Crystal record: Li2V2Se3S (P3m1)

This crystal was built from Li2Nb2Se3S (P3m1) by replacing Nb by V.

How was it computed?
We optimised the atoms and lattice with plane-wave PBEsol in GPAW, keeping the symmetry. We then ran the hybrid HSE06 (VASP) on the result. For comparison we relaxed it with the machine-learned potential PET-OMAD-S and r2SCAN (GPAW).

Computing times, on virtual CPUs of a shared Intel Xeon server
Method | k-points | One run
PBEsol (GPAW) | 9×9×2 | 80 s on 2 CPUs
r2SCAN (GPAW) | 9×9×2 | 2.7 min on 2 CPUs
TASK (VASP) | 9×9×2 | not given
HSE06 (VASP) | 5×5×1 | not given
CAM-B3LYP (VASP) | 5×5×1 | not given
PET-OMAD-S | n/a | under 1 s on 1 CPU
PBEsol+DMFT (w2dynamics) | 12×12×2 | not given
One run is the wall time to compute the 8-atom cell from scratch, at fixed geometry with those k-points, plus any analysis of its bands, orbitals and charges, which differs between methods. DMFT's k-points and times are for primitive cells, which can have fewer atoms, and one run covers its bands and all the iterations of its loop.

The formation energy's elemental references include the S8 molecule.

What does the calculation predict?
Property | PBEsol | HSE06 | PET-OMAD-S | r2SCAN
Band gap (eV) | 0.34 | 0.59 | n/a | 0.26
Formation energy (eV/atom) | −1.042 | n/a | −1.051 | −1.119
Volume per atom (Å³) | 15.86 | n/a | 15.71 | 16.40
Bulk modulus (GPa) | 76 | n/a | 75 | 72
Harmonic-mean electron mass (m_e) | 0.979 | n/a | n/a | n/a
Harmonic-mean hole mass (m_e) | 1.21 | n/a | n/a | n/a
Shear modulus (GPa) | 53 | n/a | 53 | 52

In PBEsol the gap is indirect; the valence edge is mainly V d; the conduction edge is mainly V d. CAM-B3LYP typically makes a semiconductor's gap 2.5 eV too wide. The hybrid CAM-B3LYP in the program VASP disagrees on the band gap, giving 2.74 eV. Dynamical mean-field theory (PBEsol+DMFT in w2dynamics; U = 4.9 eV and J = 0.64 eV on V d; a static U of 3 eV on S p and 3 eV on Se p) describes the paramagnet at 600 K. Such results depend on U and J, and a gap is typically 0.6 eV off. The paramagnet is an insulator, whose states are 87% V d just below the gap and 82% just above. It has a gap of about 0.2 eV and no large unscreened d moment.

What is known of its stability?
At 0 K, PBEsol finds no imaginary vibration at the zone centre.

Where are the atoms?
The crystal is trigonal (P3m1). Its primitive cell in POSCAR format:
Li2V2Se3S
1.0
3.3297 0 0
-1.6649 2.8836 0
0 0 13.2163
Li S Se V
2 1 3 2
Direct
0 0 0.0006
0 0 0.4903
0.6667 0.3333 0.1241
0.3333 0.6667 0.625
0.3333 0.6667 0.8606
0.6667 0.3333 0.3502
0 0 0.231
0 0 0.7429